Computed properties of NbNi2Si3 (R3m)

NbNi2Si3 was modelled from VNi2Si3 (R3m; itself made from NiSi2 by substitution) by replacing V by Nb.

Structure relaxed by r2SCAN in the program VASP. Also run on that structure: RPA@r2SCAN (VASP). Relaxed separately: PBEsol (VASP) and the machine-learned potential PET-OMat-S.

Computing times, on virtual CPUs of a shared Intel Xeon server
Method | k-points | One run
r2SCAN (VASP) | 12×12×12 | not given
r2SCAN (GPAW) | 12×12×12 | 13 min on 8 CPUs
PBEsol (VASP) | 12×12×12 | not given
RPA@r2SCAN (VASP) | n/a | not given
PET-OMat-S | n/a | under 1 s on 1 CPU
One run is the wall time to compute the 6-atom cell from scratch, at fixed geometry with those k-points, plus any analysis of its bands, orbitals and charges, which differs between methods. The RPA's time for a cell covers about twenty starts of its program, on the primitive cell and several k-meshes, which count as one run.

The properties listed below are for a state with no moment on Ni. The RPA's numerical error is about 5 meV per atom in a crystal with a clear gap and 15 in one without, or at times three times that, so it doesn't resolve smaller differences. Its formation energies count from magnetic elements whose own energies can be 0.1 to 0.2 eV per atom off. The density of states is a broadened average over interpolated bands, and can be 20% or more from the value at the Fermi level itself.

The crystal is trigonal, R3m (No. 160, hexagonal axes), with a = 3.804 Å, c = 20.158 Å. Its sites are Si 3a (0, 0, 0.8731), 3a (0, 0, 0.1229), 3a (0, 0, 0.3773); Nb 3a (0, 0, 0.6231); Ni 3a (0, 0, 0.0095), 3a (0, 0, 0.4941).

Formation energy (eV/atom): r2SCAN gives −0.374, PBEsol gives −0.439, RPA@r2SCAN gives −0.273, PET-OMat-S gives −0.351
Volume per atom (Å³): r2SCAN gives 14.03, PBEsol gives 13.93, PET-OMat-S gives 14.36
Bulk modulus (GPa): PET-OMat-S gives 157
Density of states at E_F (states/eV per atom): r2SCAN gives 0.43, PBEsol gives 0.45

It has no band gap in r2SCAN, and the states at the Fermi level are mainly Ni d and Nb d.

At 0 K, PET-OMat-S finds it unstable, with imaginary vibration in a supercell of 24 atoms (down to 46i cm⁻¹).